Computed properties of Ca2LaAsO6 (P21/c)

Ca2LaAsO6 was derived from Ca2LaSbO6 (P21/c) by replacing Sb by As.

Method
The geometry is from r2SCAN (VASP, 520 eV cutoff) under symmetry constraints. Single-point runs followed with the hybrid HSE06 (VASP). Values from PBEsol (VASP) follow a separate relaxation.

Computing times, on virtual CPUs of a shared Intel Xeon server
Method | k-points | One run
r2SCAN (VASP) | 5×4×3 | not given
r2SCAN (GPAW) | 5×4×3 | 85 min on 8 CPUs
PBEsol (VASP) | 5×4×3 | not given
HSE06 (VASP) | 3×2×2 | not given
One run is the wall time to compute the 20-atom cell from scratch, at fixed geometry with those k-points, plus any analysis of its bands, orbitals and charges, which differs between methods.

Structure
The crystal is monoclinic (P21/c). Its primitive cell in fractional coordinates:
a, b, c = 5.551, 5.834, 9.754 Å; α, β, γ = 90°, 124.44°, 90°
O 0.1759 0.5591 0.7858
O 0.8241 0.4409 0.2142
O 0.8241 0.0591 0.7142
O 0.1759 0.9409 0.2858
O 0.2736 0.172 0.5441
O 0.7264 0.828 0.4559
O 0.7264 0.672 0.9559
O 0.2736 0.328 0.0441
O 0.41 0.7375 0.5735
O 0.59 0.2625 0.4265
O 0.59 0.2375 0.9265
O 0.41 0.7625 0.0735
Ca 0.2585 0.5507 0.2425
Ca 0.7415 0.4493 0.7575
Ca 0.7415 0.0507 0.2575
Ca 0.2585 0.9493 0.7425
As 0.5 0.5 0
As 0.5 0 0.5
La 0 0.5 0.5
La 0 0 0

Properties
Property | Method and value
Band gap (eV) | r2SCAN gives 3.65, HSE06 gives 4.79, PBEsol gives 2.97
Formation energy (eV/atom) | r2SCAN gives −2.789, PBEsol gives −2.641
Volume per atom (Å³) | r2SCAN gives 13.03, PBEsol gives 12.92
Harmonic-mean electron mass (m_e) | r2SCAN gives 0.737, PBEsol gives 0.725

In r2SCAN the gap is indirect; the valence edge is mainly O p; the conduction edge is mainly As s, La d and O p.

Stability
At 0 K, the machine-learned potential MACE-MPA-0 finds it unstable, with imaginary vibration in a supercell of 80 atoms (down to 63i cm⁻¹).